Relaxed structures: GeSi5N8

One point defect at a time was put into GeSi5N8: N vacancy (site 8 of 8); Ge-on-Si antisite (site 3 of 5); Ge interstitial. The perfect cell has 28 atoms. Its lattice was held, and the atoms relaxed.

A neutral N vacancy (site 8 of 8) in GeSi5N8 (Pm), 28-atom cell, spin-polarized, relaxed in PBEsol (VASP):
27
Lattice="0 -5.8774 0 7.7013 0 -0.0212 3.8323 2.9387 6.6534" pbc="T T T"
N 5.284 -2.939 0.181
Si 5.245 -4.439 1.113
Si 5.245 -1.439 1.113
Ge 2.211 -4.408 1.541
Ge 2.211 -1.47 1.541
N 1.28 -2.939 1.997
N 1.284 0 2.007
N 3.897 -4.403 2.231
N 6.627 -4.414 2.203
N 3.897 -1.475 2.231
N 6.627 -1.463 2.203
Si 7.425 -2.939 2.703
Si 7.424 0 2.712
Si 4.076 -1.468 3.96
Si 4.076 1.468 3.96
N 7.696 -2.939 4.428
N 7.706 0 4.417
N 4.877 -2.939 4.46
N 4.886 0 4.465
N 10.166 -1.474 4.645
N 10.166 1.474 4.645
Si 9.297 -2.939 5.142
Si 9.31 0 5.105
Si 6.303 -2.939 5.453
Si 6.325 0 5.455
N 6.317 -1.474 6.379
N 6.317 1.474 6.379

A neutral Ge-on-Si antisite (site 3 of 5) in GeSi5N8 (Pm), 28-atom cell, relaxed in PBEsol (VASP):
28
Lattice="0 -5.8774 0 7.7013 0 -0.0212 3.8323 2.9387 6.6534" pbc="T T T"
N 5.265 -2.939 0.17
N 5.281 0 0.179
Si 5.229 -4.398 1.125
Si 5.229 -1.479 1.125
Ge 2.228 -4.402 1.542
Ge 2.228 -1.476 1.542
N 1.302 -2.939 2.028
N 1.354 0 2.019
N 3.906 -4.403 2.236
N 6.6 -4.345 2.171
N 3.906 -1.475 2.236
N 6.6 -1.532 2.171
Si 7.432 -2.939 2.703
Ge 7.403 0 2.711
Si 4.08 -1.472 3.959
Si 4.08 1.472 3.959
N 7.699 -2.939 4.414
N 4.879 -2.939 4.467
N 4.892 0 4.45
N 7.708 0 4.492
N 10.17 -1.47 4.637
N 10.17 1.47 4.637
Si 9.313 -2.939 5.084
Si 9.325 0 5.095
Si 6.31 -2.939 5.457
Si 6.303 0 5.478
N 6.288 -1.472 6.382
N 6.288 1.472 6.382

A neutral Ge interstitial in GeSi5N8 (Pm), 28-atom cell, relaxed in PBEsol (VASP):
29
Lattice="0 -5.8774 0 7.7013 0 -0.0212 3.8323 2.9387 6.6534" pbc="T T T"
N 5.283 -2.889 0.176
N 5.281 0.018 0.162
Si 5.352 -4.365 1.118
Si 5.24 -1.448 1.134
Ge 2.163 -1.442 1.518
Ge 2.242 -4.369 1.592
N 1.285 -2.912 2.067
N 1.277 0.042 2.076
N 3.946 -4.378 2.189
N 3.867 -1.419 2.186
N 6.61 -1.45 2.235
N 6.551 -4.415 2.415
Si 7.405 -2.929 2.747
Si 7.405 0 2.806
Si 4.1 -1.448 3.883
Si 4.12 1.479 3.91
N 4.957 -2.905 4.314
N 7.704 -2.94 4.445
N 4.894 0.001 4.439
N 7.719 -0.046 4.483
N 10.164 1.437 4.533
N 10.181 -1.502 4.606
Si 9.32 -2.987 5.039
Si 9.346 -0.007 5.095
Si 6.297 -2.957 5.452
Si 6.301 -0.018 5.475
N 6.254 -1.495 6.395
N 6.309 1.455 6.371
Ge 11.44 -2.307 6.624
